Computed properties of NaKSeS (P3m1)

This crystal was modelled from CsKSeS (P3m1) by replacing Cs by Na.

Method
The geometry is from HSE06 (VASP, 450 eV cutoff) under symmetry constraints. Values from r2SCAN (VASP) and the machine-learned potential MACE-MPA-0 follow a separate relaxation.

Computing times, on virtual CPUs of a shared Intel Xeon server
Method | k-points | One run
HSE06 (VASP) | 5×5×4 | not given
r2SCAN (VASP) | 7×7×5 | not given
HLE17 (VASP) | 7×7×5 | not given
MS2 (GPAW) | 7×7×5 | 86 s on 2 CPUs
MACE-MPA-0 | n/a | under 1 s on 1 CPU
One run is the wall time to compute the 4-atom cell from scratch, at fixed geometry with those k-points, plus any analysis of its bands, orbitals and charges, which differs between methods. Semilocal runs correct the energies, forces and stresses of HSE06 (VASP) for a coarse k-mesh, and a single run's time leaves them out.

A machine-learned potential finds that this structure, once disturbed, distorts and gains at least 32 meV per atom. The formation energy's elemental references include the S8 molecule.

Properties
Property | HSE06 | r2SCAN | MACE-MPA-0
Band gap (eV) | 1.63 | 0.89 | n/a
Formation energy (eV/atom) | −0.878 | −0.963 | −0.812
Volume per atom (Å³) | 29.30 | 28.96 | 30.32
Harmonic-mean electron mass (m_e) | n/a | 0.285 | n/a
Harmonic-mean hole mass (m_e) | n/a | 1.27 | n/a
Highest TO phonon at Γ (cm⁻¹) | n/a | n/a | 264

In HSE06 the gap is indirect; the valence edge is mainly Se p and S p; the conduction edge is mainly Se p and S p. PBEsol in the program Quantum ESPRESSO disagrees on the band gap, giving 0.35 eV. HLE17 in the program VASP disagrees on the harmonic-mean hole mass, giving 1.66 m_e.

Stability
At 0 K, PBEsol in the program Quantum ESPRESSO finds it unstable against strain.

Structure
The crystal is trigonal (P3m1). Its primitive cell in POSCAR format:
NaKSeS
1.0
4.9726 0 0
-2.4863 4.3064 0
0 0 5.4738
S K Se Na
1 1 1 1
Direct
0.6667 0.3333 0.291
0.3333 0.6667 0.4694
0.6667 0.3333 0.7096
0 0 0.9816